ZrTaNb (I4mm)

ZrTaNb was modelled from TiTaNb (I4mm) by replacing Ti by Zr.

Structure relaxed by PBEsol in our DFT code. Relaxed separately: the hybrid HSE06 (our DFT code).

Computing times, on virtual CPUs of a shared AMD EPYC server
Method | k-points | One run
PBEsol (our DFT code) | 12×12×12 | 34 s on 1 CPU
r2SCAN (our DFT code) | 12×12×12 | 54 s on 1 CPU
r2SCAN-L (VASP) | 12×12×12 | not given
HSE06 (our DFT code) | 10×10×10 | 28 s on 6 CPUs
One run is the wall time to compute the 3-atom cell from scratch, at fixed geometry with those k-points, plus any analysis of its bands, orbitals and charges, which differs between methods.

The plasma energy is the unscreened one, from the bands' slopes on the Fermi surface, which was sampled on a fine grid of its own, and not on the k-mesh. It is not the plasmon's energy, which is shifted by transitions between bands. Among metals that have been measured, Drude fits to optical data mostly come within 10% of such values for simple and noble metals. They are up to about 40% lower for transition metals and their compounds, and lower still for strongly correlated ones. The mean over directions is a root mean square. Spin-orbit coupling can matter with Ta: in tests on metals with 5d elements, it lowered the plasma energy by 5% typically and 17% at most. The resistivity is only the part that phonons cause in a perfect, ordered crystal, by the Boltzmann equation with harmonic phonons and no thermal expansion. In tests, half of 74 compounds measured 1.1 to 2 times r2SCAN's value, or 1.2 to 2.1 times PBEsol's, in part from their defects. A quarter measured more, carbides often several times as much, and a few about a third less than was computed. Spin-orbit coupling is left out, and can matter with Ta: in tests with Ta, W, Re, Ir and Pt, leaving it out put the resistivity 4 to 36% low. With a mean free path under about 3 nm a real metal's resistivity begins to saturate. That is left out, and may be why PBEsol puts titanium's and vanadium's about 25% high. Vanadium's is 60% high in r2SCAN, which makes its coupling too strong. The mean over directions is the inverse of the mean conductivity, and is near a polycrystal's value. HSE06 tends to make a metal's bands too wide and its moments too large, so a GGA is often nearer to measurement.

Method | Formation energy (eV/atom) | Volume per atom (Å³) | Resistivity from phonons at 300 K (mean over directions), in μΩ cm | Drude plasma energy (mean over directions), in eV
PBEsol | 0.061 | 19.08 | 44.7 | 5.61
HSE06 | 0.087 | 19.77 | n/a | n/a

It has no band gap in PBEsol, and the states at the Fermi level are mainly Zr d, Nb d and Ta d. It has none in HSE06 either.

At 0 K, PBEsol finds no imaginary vibration in a supercell of 192 atoms. In PBEsol it is unstable against its elements.

data_ZrTaNb
_symmetry_space_group_name_H-M 'I4mm'
_symmetry_Int_Tables_number 107
_cell_length_a 3.339
_cell_length_b 3.339
_cell_length_c 10.266
_cell_angle_alpha 90
_cell_angle_beta 90
_cell_angle_gamma 90
loop_
_atom_site_label
_atom_site_fract_x
_atom_site_fract_y
_atom_site_fract_z
Zr1 0 0 0.0003
Nb1 0 0 0.3221
Ta1 0 0 0.6829